Relaxed structures: MnFePt6

Biaxial strain was applied to MnFePt6 in the (100) plane. Positive strain is tensile. The atoms and the rest of the lattice relaxed, so that the only stress is the imposed one.

MnFePt6 (P4/mmm), -1.6% biaxial strain in the (100) plane, spin-polarized, relaxed in PBEsol (VASP):
{"group": "Pmmm", "cell": {"a": 3.803, "b": 3.933, "c": 7.612}, "sites": [["Fe", "1a", 0, 0, 0], ["Mn", "1c", 0, 0, 0.5], ["Pt", "1f", 0.5, 0.5, 0], ["Pt", "1h", 0.5, 0.5, 0.5], ["Pt", "2r", 0, 0.5, 0.2478], ["Pt", "2s", 0.5, 0, 0.247]]}

MnFePt6 (P4/mmm), -0.8% biaxial strain in the (100) plane, spin-polarized, relaxed in PBEsol (VASP):
{"group": "Pmmm", "cell": {"a": 3.834, "b": 3.899, "c": 7.674}, "sites": [["Fe", "1a", 0, 0, 0], ["Mn", "1c", 0, 0, 0.5], ["Pt", "1f", 0.5, 0.5, 0], ["Pt", "1h", 0.5, 0.5, 0.5], ["Pt", "2r", 0, 0.5, 0.2476], ["Pt", "2s", 0.5, 0, 0.2471]]}

MnFePt6 (P4/mmm), +0.8% biaxial strain in the (100) plane, spin-polarized, relaxed in PBEsol (VASP):
{"group": "Pmmm", "cell": {"a": 3.829, "b": 3.895, "c": 7.798}, "sites": [["Fe", "1a", 0, 0, 0], ["Mn", "1c", 0, 0, 0.5], ["Pt", "1f", 0.5, 0.5, 0], ["Pt", "1h", 0.5, 0.5, 0.5], ["Pt", "2r", 0, 0.5, 0.2474], ["Pt", "2s", 0.5, 0, 0.2469]]}

MnFePt6 (P4/mmm), +1.6% biaxial strain in the (100) plane, spin-polarized, relaxed in PBEsol (VASP):
{"group": "Pmmm", "cell": {"a": 3.793, "b": 3.926, "c": 7.859}, "sites": [["Fe", "1a", 0, 0, 0], ["Mn", "1c", 0, 0, 0.5], ["Pt", "1f", 0.5, 0.5, 0], ["Pt", "1h", 0.5, 0.5, 0.5], ["Pt", "2r", 0, 0.5, 0.2476], ["Pt", "2s", 0.5, 0, 0.2466]]}

MnFePt6 (P4/mmm), +1.6% biaxial strain in the (100) plane, other dimensions held, spin-polarized, relaxed in PBEsol (VASP):
{"group": "Pmmm", "cell": {"a": 3.865, "b": 3.926, "c": 7.859}, "sites": [["Fe", "1a", 0, 0, 0], ["Mn", "1c", 0, 0, 0.5], ["Pt", "1f", 0.5, 0.5, 0], ["Pt", "1h", 0.5, 0.5, 0.5], ["Pt", "2r", 0, 0.5, 0.2471], ["Pt", "2s", 0.5, 0, 0.2466]]}
